Relaxed structures: C6H8B2O4

In C6H8B2O4, every B atom was replaced by Al, Ga, In or Tl. Each began in the structure of C6H8B2O4, and the atoms and the lattice relaxed within its symmetry.

C6H8B2O4 (P-1), relaxed in rVV10:
{"group": "P-1", "cell": {"a": 4.939, "b": 5.224, "c": 7.274, "alpha": 107.11, "beta": 97.4, "gamma": 92.51}, "sites": [["B", "2i", 0.4897, 0.72, 0.3035], ["C", "2i", 0.2777, 0.8209, 0.9908], ["C", "2i", 0.2816, 0.9514, 0.8492], ["C", "2i", 0.496, 0.8666, 0.145], ["H", "2i", 0.099, 0.2912, 0.628], ["H", "2i", 0.1021, 0.6813, 0.9812], ["H", "2i", 0.1081, 0.9104, 0.7322], ["H", "2i", 0.2645, 0.5086, 0.4263], ["O", "2i", 0.243, 0.6201, 0.3358], ["O", "2i", 0.2756, 0.3111, 0.5807]]}

C6H8B2O4 (P-1), relaxed in r2SCAN+D3(BJ):
{"group": "P-1", "cell": {"a": 4.907, "b": 5.141, "c": 7.275, "alpha": 107.01, "beta": 96.57, "gamma": 90.36}, "sites": [["B", "2i", 0.4853, 0.7199, 0.3034], ["C", "2i", 0.2835, 0.8206, 0.9903], ["C", "2i", 0.2896, 0.9509, 0.8487], ["C", "2i", 0.4937, 0.867, 0.1448], ["H", "2i", 0.1077, 0.2884, 0.6267], ["H", "2i", 0.1127, 0.6809, 0.9807], ["H", "2i", 0.1224, 0.9096, 0.7314], ["H", "2i", 0.265, 0.5077, 0.4231], ["O", "2i", 0.2414, 0.6194, 0.3336], ["O", "2i", 0.283, 0.3096, 0.58]]}

C6H8Ga2O4 (P-1), relaxed in r2SCAN+D3(BJ):
{"group": "P-1", "cell": {"a": 4.996, "b": 5.001, "c": 8.339, "alpha": 96.53, "beta": 106.42, "gamma": 98.91}, "sites": [["C", "2i", 0.0429, 0.6306, 0.1629], ["C", "2i", 0.1608, 0.3055, 0.9717], ["C", "2i", 0.2062, 0.4356, 0.137], ["Ga", "2i", 0.4793, 0.3627, 0.3341], ["H", "2i", 0.0731, 0.7354, 0.2902], ["H", "2i", 0.0858, 0.7895, 0.604], ["H", "2i", 0.282, 0.1531, 0.9455], ["H", "2i", 0.3077, 0.1378, 0.5648], ["O", "2i", 0.2845, 0.8819, 0.652], ["O", "2i", 0.3021, 0.3099, 0.5111]]}

C6H8In2O4 (P-1), relaxed in r2SCAN+D3(BJ):
{"group": "P-1", "cell": {"a": 5.171, "b": 5.336, "c": 8.164, "alpha": 97.81, "beta": 101.1, "gamma": 103.5}, "sites": [["C", "2i", 0.0795, 0.6288, 0.1678], ["C", "2i", 0.1216, 0.3063, 0.946], ["C", "2i", 0.2033, 0.4348, 0.1155], ["H", "2i", 0.0741, 0.7948, 0.601], ["H", "2i", 0.1371, 0.732, 0.2993], ["H", "2i", 0.2103, 0.154, 0.8987], ["H", "2i", 0.2871, 0.1395, 0.564], ["In", "2i", 0.4942, 0.3518, 0.3087], ["O", "2i", 0.2633, 0.8917, 0.656], ["O", "2i", 0.2832, 0.2988, 0.5118]]}

C6H8Tl2O4 (P-1), relaxed in r2SCAN+D3(BJ):
{"group": "P-1", "cell": {"a": 5.304, "b": 5.475, "c": 8.187, "alpha": 103.61, "beta": 103.54, "gamma": 104.98}, "sites": [["C", "2i", 0.0831, 0.6113, 0.1835], ["C", "2i", 0.1072, 0.3105, 0.9234], ["C", "2i", 0.1884, 0.4228, 0.1062], ["H", "2i", 0.0907, 0.8021, 0.5984], ["H", "2i", 0.1464, 0.7003, 0.3262], ["H", "2i", 0.1889, 0.1651, 0.86], ["H", "2i", 0.2816, 0.1524, 0.5461], ["O", "2i", 0.2571, 0.2958, 0.4971], ["O", "2i", 0.2887, 0.9097, 0.6487], ["Tl", "2i", 0.4727, 0.3146, 0.2826]]}
